Relaxed structures: Ge5C3

Hydrostatic pressure was applied to Ge5C3. The atoms and the lattice relaxed at each pressure.

Ge5C3 (P3m1), unstable to distortion according to a learned potential, relaxed in r2SCAN (VASP):
{"group": "P3m1", "cell": {"a": 3.518, "c": 11.659}, "sites": [["C", "1a", 0, 0, 0.8715], ["C", "1c", "2/3", "1/3", 0.6983], ["C", "1c", "2/3", "1/3", 0.8289], ["Ge", "1a", 0, 0, 0.0366], ["Ge", "1a", 0, 0, 0.4384], ["Ge", "1a", 0, 0, 0.6512], ["Ge", "1b", "1/3", "2/3", 0.1349], ["Ge", "1b", "1/3", "2/3", 0.3402]]}

Ge5C3 (P3m1), unstable to distortion according to a learned potential, relaxed in PBEsol (GPAW):
{"group": "P3m1", "cell": {"a": 3.477, "c": 11.792}, "sites": [["C", "1a", 0, 0, 0.8644], ["C", "1c", "2/3", "1/3", 0.7005], ["C", "1c", "2/3", "1/3", 0.8289], ["Ge", "1a", 0, 0, 0.0284], ["Ge", "1a", 0, 0, 0.4455], ["Ge", "1a", 0, 0, 0.6607], ["Ge", "1b", "1/3", "2/3", 0.1333], ["Ge", "1b", "1/3", "2/3", 0.3382]]}

Ge5C3 (P3m1), unstable to distortion according to a learned potential, relaxed in LDA (CP2K):
{"group": "P3m1", "cell": {"a": 3.431, "c": 11.541}, "sites": [["C", "1a", 0, 0, 0.8712], ["C", "1c", "2/3", "1/3", 0.6988], ["C", "1c", "2/3", "1/3", 0.83], ["Ge", "1a", 0, 0, 0.0357], ["Ge", "1a", 0, 0, 0.4393], ["Ge", "1a", 0, 0, 0.6511], ["Ge", "1b", "1/3", "2/3", 0.1346], ["Ge", "1b", "1/3", "2/3", 0.3392]]}

Ge5C3 (P3m1), at 4 GPa, relaxed in r2SCAN (VASP):
{"group": "P3m1", "cell": {"a": 3.463, "c": 11.573}, "sites": [["C", "1a", 0, 0, 0.8705], ["C", "1c", "2/3", "1/3", 0.6976], ["C", "1c", "2/3", "1/3", 0.8294], ["Ge", "1a", 0, 0, 0.0359], ["Ge", "1a", 0, 0, 0.4398], ["Ge", "1a", 0, 0, 0.6511], ["Ge", "1b", "1/3", "2/3", 0.1359], ["Ge", "1b", "1/3", "2/3", 0.3398]]}

Ge5C3 (P3m1), at 4 GPa, relaxed in PBEsol (GPAW):
{"group": "P3m1", "cell": {"a": 3.418, "c": 11.725}, "sites": [["C", "1a", 0, 0, 0.8641], ["C", "1c", "2/3", "1/3", 0.6999], ["C", "1c", "2/3", "1/3", 0.8293], ["Ge", "1a", 0, 0, 0.0282], ["Ge", "1a", 0, 0, 0.4466], ["Ge", "1a", 0, 0, 0.6593], ["Ge", "1b", "1/3", "2/3", 0.1347], ["Ge", "1b", "1/3", "2/3", 0.3379]]}

Ge5C3 (P3m1), at 4 GPa, relaxed in LDA (CP2K):
{"group": "P3m1", "cell": {"a": 3.381, "c": 11.464}, "sites": [["C", "1a", 0, 0, 0.8706], ["C", "1c", "2/3", "1/3", 0.6983], ["C", "1c", "2/3", "1/3", 0.8304], ["Ge", "1a", 0, 0, 0.0354], ["Ge", "1a", 0, 0, 0.4404], ["Ge", "1a", 0, 0, 0.6507], ["Ge", "1b", "1/3", "2/3", 0.1356], ["Ge", "1b", "1/3", "2/3", 0.3387]]}

Ge5C3 (P3m1), at 8 GPa, relaxed in r2SCAN (VASP):
{"group": "P3m1", "cell": {"a": 3.416, "c": 11.505}, "sites": [["C", "1a", 0, 0, 0.8699], ["C", "1c", "2/3", "1/3", 0.6972], ["C", "1c", "2/3", "1/3", 0.8298], ["Ge", "1a", 0, 0, 0.0352], ["Ge", "1a", 0, 0, 0.441], ["Ge", "1a", 0, 0, 0.6511], ["Ge", "1b", "1/3", "2/3", 0.1366], ["Ge", "1b", "1/3", "2/3", 0.3393]]}

Ge5C3 (P3m1), at 8 GPa, relaxed in PBEsol (GPAW):
{"group": "P3m1", "cell": {"a": 3.327, "c": 11.855}, "sites": [["C", "1a", 0, 0, 0.8649], ["C", "1c", "2/3", "1/3", 0.701], ["C", "1c", "2/3", "1/3", 0.8288], ["Ge", "1a", 0, 0, 0.0275], ["Ge", "1a", 0, 0, 0.4486], ["Ge", "1a", 0, 0, 0.655], ["Ge", "1b", "1/3", "2/3", 0.1379], ["Ge", "1b", "1/3", "2/3", 0.3363]]}

Ge5C3 (P3m1), at 8 GPa, relaxed in LDA (CP2K):
{"group": "P3m1", "cell": {"a": 3.337, "c": 11.406}, "sites": [["C", "1a", 0, 0, 0.87], ["C", "1c", "2/3", "1/3", 0.6979], ["C", "1c", "2/3", "1/3", 0.8306], ["Ge", "1a", 0, 0, 0.0348], ["Ge", "1a", 0, 0, 0.4415], ["Ge", "1a", 0, 0, 0.6504], ["Ge", "1b", "1/3", "2/3", 0.1365], ["Ge", "1b", "1/3", "2/3", 0.3383]]}

Ge5C3 (P3m1), at 12 GPa, relaxed in r2SCAN (VASP):
{"group": "P3m1", "cell": {"a": 2.773, "c": 15.134}, "sites": [["C", "1a", 0, 0, 0.8522], ["C", "1c", "2/3", "1/3", 0.7199], ["C", "1c", "2/3", "1/3", 0.819], ["Ge", "1a", 0, 0, 0.4924], ["Ge", "1a", 0, 0, 0.6558], ["Ge", "1a", 0, 0, 0.9858], ["Ge", "1b", "1/3", "2/3", 0.1513], ["Ge", "1b", "1/3", "2/3", 0.3235]]}

Ge5C3 (P3m1), at 12 GPa, relaxed in PBEsol (GPAW):
{"group": "P3m1", "cell": {"a": 2.758, "c": 15.097}, "sites": [["C", "1a", 0, 0, 0.8528], ["C", "1c", "2/3", "1/3", 0.7218], ["C", "1c", "2/3", "1/3", 0.8206], ["Ge", "1a", 0, 0, 0.4894], ["Ge", "1a", 0, 0, 0.6543], ["Ge", "1a", 0, 0, 0.9873], ["Ge", "1b", "1/3", "2/3", 0.1507], ["Ge", "1b", "1/3", "2/3", 0.3232]]}

Ge5C3 (P3m1), at 12 GPa, relaxed in LDA (CP2K):
{"group": "P3m1", "cell": {"a": 2.74, "c": 14.962}, "sites": [["C", "1a", 0, 0, 0.8519], ["C", "1c", "2/3", "1/3", 0.7196], ["C", "1c", "2/3", "1/3", 0.8193], ["Ge", "1a", 0, 0, 0.4924], ["Ge", "1a", 0, 0, 0.6556], ["Ge", "1a", 0, 0, 0.9856], ["Ge", "1b", "1/3", "2/3", 0.1519], ["Ge", "1b", "1/3", "2/3", 0.3237]]}
